Relaxed structures: ZrSe2

In a sheet of ZrSe2, a fraction x of the Se atoms was replaced by S. Every composition used one cell of 9 atoms with 6 of these sites, and the atoms and the in-plane lattice relaxed.

A sheet of Zr3Se2S4, relaxed in PBEsol (VASP):
9
Lattice="5.4991 3.1767 0 -5.4991 3.1767 0 0 0 16.0513" pbc="T T F"
Se 3.666 4.218 6.404
S 1.848 1.068 6.596
S -0.015 4.245 6.596
Zr -5.465 3.177 8.026
Zr -1.833 3.177 8.026
Zr 1.799 3.177 8.026
S -3.651 2.109 9.455
S -0.015 2.109 9.455
Se 3.666 2.135 9.647
